Relaxed structures: HfSnS4

In HfSnS4, a fraction x of the S atoms was replaced by Te. Every composition used one cell of 6 atoms with 4 of these sites, and the atoms and the lattice relaxed.

HfSnS4 (P2/m), relaxed in r2SCAN+D3(BJ) (VASP):
{"group": "P2/m", "cell": {"a": 5.917, "b": 3.629, "c": 6.362, "beta": 91.26}, "sites": [["Hf", "1a", 0, 0, 0], ["S", "2m", 0.2448, 0, 0.6694], ["S", "2n", 0.2454, 0.5, 0.1641], ["Sn", "1f", 0, 0.5, 0.5]]}

HfSnS4 (P2/m), relaxed in LDA (SIESTA):
{"group": "P2/m", "cell": {"a": 5.619, "b": 3.593, "c": 6.334, "beta": 91.79}, "sites": [["Hf", "1a", 0, 0, 0], ["S", "2m", 0.2603, 0, 0.6769], ["S", "2n", 0.2604, 0.5, 0.1618], ["Sn", "1f", 0, 0.5, 0.5]]}

HfSnTeS3 (Pm), relaxed in PBE+D3(BJ) (VASP):
{"group": "Pm", "cell": {"a": 6.175, "b": 3.615, "c": 6.719, "beta": 90.43}, "sites": [["Hf", "1a", 0.0273, 0, 0.9859], ["S", "1a", 0.2518, 0, 0.6729], ["S", "1b", 0.233, 0.5, 0.1688], ["S", "1b", 0.7798, 0.5, 0.8436], ["Sn", "1b", 0.004, 0.5, 0.5157], ["Te", "1a", 0.7042, 0, 0.3131]]}

HfSnTeS3 (Pm), relaxed in LDA (SIESTA):
{"group": "Pm", "cell": {"a": 6.047, "b": 3.554, "c": 6.736, "beta": 90.38}, "sites": [["Hf", "1a", 0.0269, 0, 0.9832], ["S", "1a", 0.2601, 0, 0.6791], ["S", "1b", 0.2326, 0.5, 0.1681], ["S", "1b", 0.7751, 0.5, 0.8437], ["Sn", "1b", 0.0075, 0.5, 0.5183], ["Te", "1a", 0.6978, 0, 0.3075]]}

HfSnTe2S2 (P2/m), relaxed in r2SCAN+D3(BJ) (VASP):
{"group": "P2/m", "cell": {"a": 6.585, "b": 3.737, "c": 6.863, "beta": 96.8}, "sites": [["Hf", "1a", 0, 0, 0], ["S", "2n", 0.2036, 0.5, 0.1823], ["Sn", "1f", 0, 0.5, 0.5], ["Te", "2m", 0.286, 0, 0.702]]}

HfSnTe2S2 (P2/m), relaxed in PBE+D3(BJ) (VASP):
{"group": "P2/m", "cell": {"a": 6.371, "b": 3.7, "c": 6.887, "beta": 95.53}, "sites": [["Hf", "1a", 0, 0, 0], ["S", "2n", 0.2132, 0.5, 0.1775], ["Sn", "1f", 0, 0.5, 0.5], ["Te", "2m", 0.2989, 0, 0.7011]]}

HfSnTe2S2 (P2/m), relaxed in LDA (SIESTA):
{"group": "P2/m", "cell": {"a": 6.224, "b": 3.621, "c": 6.947, "beta": 93.8}, "sites": [["Hf", "1a", 0, 0, 0], ["S", "2n", 0.2149, 0.5, 0.1721], ["Sn", "1f", 0, 0.5, 0.5], ["Te", "2m", 0.3068, 0, 0.7025]]}

HfSnTe3S (Pm), relaxed in LDA (SIESTA):
{"group": "Pm", "cell": {"a": 6.365, "b": 3.769, "c": 7.099, "beta": 90.26}, "sites": [["Hf", "1a", 0.9446, 0, 0.0151], ["S", "1b", 0.7654, 0.5, 0.1606], ["Sn", "1b", 0.0296, 0.5, 0.5113], ["Te", "1a", 0.2795, 0, 0.2875], ["Te", "1a", 0.7218, 0, 0.6646], ["Te", "1b", 0.2591, 0.5, 0.8608]]}

HfSnTe4 (P2/m), relaxed in r2SCAN+D3(BJ) (VASP):
{"group": "P2/m", "cell": {"a": 6.712, "b": 3.963, "c": 7.28, "beta": 90.01}, "sites": [["Hf", "1a", 0, 0, 0], ["Sn", "1f", 0, 0.5, 0.5], ["Te", "2m", 0.2565, 0, 0.3189], ["Te", "2n", 0.2579, 0.5, 0.8404]]}

HfSnTe4 (P2/m), relaxed in PBE+D3(BJ) (VASP):
{"group": "P2/m", "cell": {"a": 6.391, "b": 3.918, "c": 7.326, "beta": 90.96}, "sites": [["Hf", "1a", 0, 0, 0], ["Sn", "1f", 0, 0.5, 0.5], ["Te", "2m", 0.2729, 0, 0.3164], ["Te", "2n", 0.2726, 0.5, 0.8442]]}

HfSnTe4 (P2/m), relaxed in LDA (SIESTA):
{"group": "P2/m", "cell": {"a": 6.331, "b": 3.897, "c": 7.292, "beta": 91.36}, "sites": [["Hf", "1a", 0, 0, 0], ["Sn", "1f", 0, 0.5, 0.5], ["Te", "2m", 0.2741, 0, 0.3154], ["Te", "2n", 0.2716, 0.5, 0.847]]}
